Relaxed structures: CdBi2Te2Se2

In CdBi2Te2Se2, a fraction x of the Bi atoms was replaced by Ga. Every composition used one cell of 7 atoms with 2 of these sites, and the atoms and the lattice relaxed.

CdBi2Te2Se2 (C2), relaxed in PBEsol:
{"group": "C2", "cell": {"a": 8.559, "b": 8.788, "c": 7.054, "beta": 127.31}, "sites": [["Bi", "2a", 0, 0.5562, 0], ["Bi", "2b", 0, 0.7994, 0.5], ["Cd", "2a", 0, 0.0454, 0], ["Se", "4c", 0.2331, 0.1147, 0.4844], ["Te", "4c", 0.2205, 0.3248, 0.9454]]}
